Relaxed structures: TaNb4CN4

In TaNb4CN4, one N atom in 16 (next to 6 Nb) was replaced by O, P or S. All runs used one cell of 40 atoms, in which the atoms and the lattice relaxed.

O substituting for N (next to 6 Nb) in TaNb4CN4 (P-6m2), 1 in 16, relaxed in PBE (VASP):
{"group": "P3m1", "cell": {"a": 5.95, "c": 14.426}, "sites": [["C", "1a", 0, 0, 0.9998], ["C", "3d", 0.0011, 0.5006, 0.0002], ["N", "1a", 0, 0, 0.2025], ["N", "1a", 0, 0, 0.4008], ["N", "1a", 0, 0, 0.5994], ["N", "3d", 0.0008, 0.5004, 0.7971], ["N", "3d", 0.0013, 0.5006, 0.5992], ["N", "3d", 0.5, 0.0001, 0.4009], ["N", "3d", 0.5001, 0.0003, 0.2025], ["Nb", "1c", "2/3", "1/3", 0.0994], ["Nb", "1c", "2/3", "1/3", 0.2996], ["Nb", "1c", "2/3", "1/3", 0.7002], ["Nb", "1c", "2/3", "1/3", 0.901], ["Nb", "3d", 0.1666, 0.3332, 0.0994], ["Nb", "3d", 0.1667, 0.3333, 0.2996], ["Nb", "3d", 0.1683, 0.3365, 0.9026], ["Nb", "3d", 0.1684, 0.3368, 0.6992], ["O", "1a", 0, 0, 0.7972], ["Ta", "1c", "2/3", "1/3", 0.4996], ["Ta", "3d", 0.1666, 0.3331, 0.4996]]}

P substituting for N (next to 6 Nb) in TaNb4CN4 (P-6m2), 1 in 16, relaxed in PBE (VASP):
{"group": "P3m1", "cell": {"a": 5.998, "c": 14.522}, "sites": [["C", "1a", 0, 0, 0.0036], ["C", "3d", 0.5019, 0.0037, 0.0038], ["N", "1a", 0, 0, 0.2037], ["N", "1a", 0, 0, 0.3996], ["N", "1a", 0, 0, 0.5947], ["N", "3d", 0.0022, 0.5011, 0.7966], ["N", "3d", 0.5001, 0.0003, 0.2037], ["N", "3d", 0.5003, 0.0007, 0.3997], ["N", "3d", 0.5017, 0.0034, 0.5953], ["Nb", "1c", "2/3", "1/3", 0.1007], ["Nb", "1c", "2/3", "1/3", 0.2996], ["Nb", "1c", "2/3", "1/3", 0.6998], ["Nb", "1c", "2/3", "1/3", 0.9018], ["Nb", "3d", 0.1661, 0.3322, 0.1014], ["Nb", "3d", 0.1668, 0.3336, 0.2997], ["Nb", "3d", 0.173, 0.346, 0.9062], ["Nb", "3d", 0.1735, 0.3471, 0.6954], ["P", "1a", 0, 0, 0.7993], ["Ta", "1c", "2/3", "1/3", 0.4982], ["Ta", "3d", 0.1661, 0.3322, 0.4977]]}

S substituting for N (next to 6 Nb) in TaNb4CN4 (P-6m2), 1 in 16, relaxed in PBE (VASP):
{"group": "P3m1", "cell": {"a": 5.99, "c": 14.525}, "sites": [["C", "1a", 0, 0, 0.003], ["C", "3d", 0.5017, 0.0034, 0.0033], ["N", "1a", 0, 0, 0.2035], ["N", "1a", 0, 0, 0.3998], ["N", "1a", 0, 0, 0.5955], ["N", "3d", 0.0021, 0.5011, 0.7961], ["N", "3d", 0.5001, 0.0003, 0.2035], ["N", "3d", 0.5002, 0.0005, 0.3999], ["N", "3d", 0.501, 0.0021, 0.596], ["Nb", "1c", "2/3", "1/3", 0.1009], ["Nb", "1c", "2/3", "1/3", 0.2996], ["Nb", "1c", "2/3", "1/3", 0.6997], ["Nb", "1c", "2/3", "1/3", 0.9019], ["Nb", "3d", 0.1662, 0.3323, 0.1014], ["Nb", "3d", 0.1668, 0.3335, 0.2996], ["Nb", "3d", 0.1729, 0.3457, 0.9064], ["Nb", "3d", 0.1734, 0.3469, 0.6954], ["S", "1a", 0, 0, 0.7996], ["Ta", "1c", "2/3", "1/3", 0.4982], ["Ta", "3d", 0.1662, 0.3324, 0.4978]]}
